Magnetic moments of K2Ni2O3F2 (C2/m)

The starting structure is that of K2Al2O3F2 (C2/m), with Al replaced by Ni.

Method
VASP relaxed the atoms and the lattice in PBE+U, with PBE PAW potentials (O, F, K_sv, Ni_pv), a 520 eV cutoff, Gaussian smearing of 0.05 eV, U = 6.2 eV on Ni d and 4×4×4 k-points along the computed cell's own vectors. r2SCAN was run once at that geometry, with no U, from the same starting spins. The spins are collinear and spin–orbit coupling is left out, so no moment has an orbital part. An atom's moment is the part within a sphere round it, so the atoms' moments needn't add up to the cell's. In a test, such moments on V to Ni lay typically 0.2 to 0.4 μB from measured ordered moments. In a test, a search of spin orders like the one below ended with antiparallel spins for three in four known antiferromagnets, and with parallel ones for seven in eight ferromagnets.

Computing times, on virtual CPUs of a shared Intel Xeon server
Method | k-points | Work | Runs | Total CPU time
PBE+U (VASP) | 4×4×4 | 1 cell of 18 atoms, relaxed | 20 | 23 h
r2SCAN (VASP) | 4×4×4 | 1 cell of 18 atoms, fixed geometry | 1 | 2.4 h
A total includes any relaxation, mostly from another method's geometry, and further runs for band edges, spin states, other properties or references, whose cells and meshes can differ.

A machine-learned potential finds that the relaxed structure, once disturbed, distorts and gains about 24 meV per atom or more. The PBE+U formation energy is against the pure elements, each relaxed by the same method but with no U on Ni. It includes the fitted corrections of Wang et al. (2021) that the Materials Project uses: −0.687 eV for each O, −0.462 eV for each F and −2.541 eV for each Ni. In a test on known compounds, such values lay typically 0.05 eV per atom from measured enthalpies, and over 0.18 in one case of ten. It doesn't show whether the crystal is stable against other compounds.

Structure
The crystal is monoclinic (C2/m). Its 18-atom cell in fractional coordinates:
a, b, c = 7.125, 7.125, 6.437 Å; α, β, γ = 91.76°, 91.76°, 71.32°
O 0.5 0 0
O 0.8808 0.8808 0.7451
O 0.2789 0.7211 0
O 0 0.5 0
O 0.7211 0.2789 0
O 0.1192 0.1192 0.2549
F 0.4513 0.8109 0.3973
F 0.1891 0.5487 0.6027
F 0.8109 0.4513 0.3973
F 0.5487 0.1891 0.6027
K 0.8262 0.8262 0.345
K 0.5896 0.5896 0.7293
K 0.4104 0.4104 0.2707
K 0.1738 0.1738 0.655
Ni 0.3268 0.9225 0.1447
Ni 0.0775 0.6732 0.8553
Ni 0.9225 0.3268 0.1447
Ni 0.6732 0.0775 0.8553

Spin moments in μB, in the same order of atoms:
PBE+U: 0.00 −0.40 0.00 0.00 0.00 0.40 0.08 −0.08 0.08 −0.08 0.00 0.00 0.00 0.00 2.03 −2.03 2.03 −2.03
r2SCAN: 0.00 −0.46 0.00 0.00 0.00 0.46 0.10 −0.10 0.10 −0.10 0.00 0.00 0.00 0.00 1.81 −1.81 1.81 −1.81

Results
Property | Method and value
Net spin moment of the 18-atom cell | PBE+U gives 0.00 μB, r2SCAN gives 0.00 μB
Formation energy | PBE+U gives −1.669 eV/atom
Volume | PBE+U gives 17.18 Å³ per atom

In PBE+U the state given has antiparallel spins that cancel, and a gap at the computed k-points. Its spins started with sizes of 1 μB on Ni. The crystal was first relaxed from a start with parallel spins, and two other patterns of signs were then tried at that geometry. The lower lay 146 meV per atom of Ni below the first state, so it was relaxed in its turn and is the one given. The first had parallel spins, with a net moment of 12.00 μB for this cell. An order that wasn't tried may lie lower. The relaxation kept the symmetry of the atoms and their starting spins. Any distortions of under 0.02 Å were then averaged out.